Relaxed structures: TiSnS3Se

In TiSnS3Se, one Se atom in 4 was replaced by Br, Sb or Te. All runs used one cell of 24 atoms, in which the atoms and the lattice relaxed.

TiSnS3Se (P3m1), relaxed in r2SCAN+rVV10 (VASP):
{"group": "P3m1", "cell": {"a": 3.579, "c": 12.022}, "sites": [["S", "1b", "1/3", "2/3", 0.0032], ["S", "1b", "1/3", "2/3", 0.5081], ["S", "1c", "2/3", "1/3", 0.2515], ["Se", "1a", 0, 0, 0.7444], ["Sn", "1a", 0, 0, 0.1275], ["Ti", "1c", "2/3", "1/3", 0.6153]]}

Br substituting for Se in TiSnS3Se (P3m1), 1 in 4, spin-polarized, relaxed in PBE+D3(BJ) (VASP):
{"group": "P3m1", "cell": {"a": 7.128, "c": 11.733}, "sites": [["Br", "1a", 0, 0, 0.7524], ["S", "1b", "1/3", "2/3", 0.2573], ["S", "1c", "2/3", "1/3", 0.4984], ["S", "1c", "2/3", "1/3", 0.999], ["S", "3d", 0.1646, 0.3293, 0.5045], ["S", "3d", 0.1668, 0.3335, 0.9994], ["S", "3d", 0.3333, 0.1666, 0.2574], ["Se", "3d", 0.5006, 0.0012, 0.7474], ["Sn", "1a", 0, 0, 0.1288], ["Sn", "3d", 0.5001, 0.0003, 0.1287], ["Ti", "1b", "1/3", "2/3", 0.6104], ["Ti", "3d", 0.3459, 0.173, 0.6138]]}

Sb substituting for Se in TiSnS3Se (P3m1), 1 in 4, relaxed in PBE+D3(BJ) (VASP):
{"group": "P3m1", "cell": {"a": 7.11, "c": 11.874}, "sites": [["S", "1b", "1/3", "2/3", 0.2584], ["S", "1c", "2/3", "1/3", 0.0016], ["S", "1c", "2/3", "1/3", 0.4969], ["S", "3d", 0.1666, 0.3332, 0.5045], ["S", "3d", 0.1685, 0.3369, 0.9999], ["S", "3d", 0.3306, 0.1653, 0.2558], ["Sb", "1a", 0, 0, 0.7737], ["Se", "3d", 0.0004, 0.5002, 0.7464], ["Sn", "1a", 0, 0, 0.1256], ["Sn", "3d", 0.0001, 0.5001, 0.1299], ["Ti", "1b", "1/3", "2/3", 0.6139], ["Ti", "3d", 0.3409, 0.1704, 0.6067]]}

Te substituting for Se in TiSnS3Se (P3m1), 1 in 4, relaxed in PBE+D3(BJ) (VASP):
{"group": "P3m1", "cell": {"a": 7.134, "c": 11.857}, "sites": [["S", "1b", "1/3", "2/3", 0.2582], ["S", "1c", "2/3", "1/3", 0.002], ["S", "1c", "2/3", "1/3", 0.4987], ["S", "3d", 0.1657, 0.3315, 0.5036], ["S", "3d", 0.1679, 0.3358, 0.0019], ["S", "3d", 0.3322, 0.1661, 0.2571], ["Se", "3d", 0.0009, 0.5005, 0.744], ["Sn", "1a", 0, 0, 0.1284], ["Sn", "3d", 0.5001, 0.0002, 0.1305], ["Te", "1a", 0, 0, 0.7648], ["Ti", "1b", "1/3", "2/3", 0.6106], ["Ti", "3d", 0.3405, 0.1703, 0.6088]]}

Te substituting for Se in TiSnS3Se (P3m1), 1 in 4, relaxed in r2SCAN+rVV10 (VASP):
{"group": "P3m1", "cell": {"a": 7.173, "c": 12.196}, "sites": [["S", "1b", "1/3", "2/3", 0.2536], ["S", "1c", "2/3", "1/3", 0.0085], ["S", "1c", "2/3", "1/3", 0.5025], ["S", "3d", 0.1654, 0.3308, 0.506], ["S", "3d", 0.1675, 0.335, 0.0087], ["S", "3d", 0.3327, 0.1663, 0.2529], ["Se", "3d", 0.0017, 0.5008, 0.7378], ["Sn", "1a", 0, 0, 0.13], ["Sn", "3d", 0.5001, 0.0001, 0.1313], ["Te", "1a", 0, 0, 0.7596], ["Ti", "1b", "1/3", "2/3", 0.6093], ["Ti", "3d", 0.3402, 0.1701, 0.6087]]}

Te substituting for Se in TiSnS3Se (P3m1), 1 in 4, relaxed in LDA (CP2K):
{"group": "P3m1", "cell": {"a": 7.061, "c": 11.75}, "sites": [["S", "1b", "1/3", "2/3", 0.259], ["S", "1c", "2/3", "1/3", 0.0037], ["S", "1c", "2/3", "1/3", 0.498], ["S", "3d", 0.1656, 0.3312, 0.5028], ["S", "3d", 0.1679, 0.3357, 0.0036], ["S", "3d", 0.3324, 0.1662, 0.258], ["Se", "3d", 0.001, 0.5005, 0.742], ["Sn", "1a", 0, 0, 0.1298], ["Sn", "3d", 0.5001, 0.0002, 0.1317], ["Te", "1a", 0, 0, 0.7636], ["Ti", "1b", "1/3", "2/3", 0.6091], ["Ti", "3d", 0.3407, 0.1704, 0.6075]]}
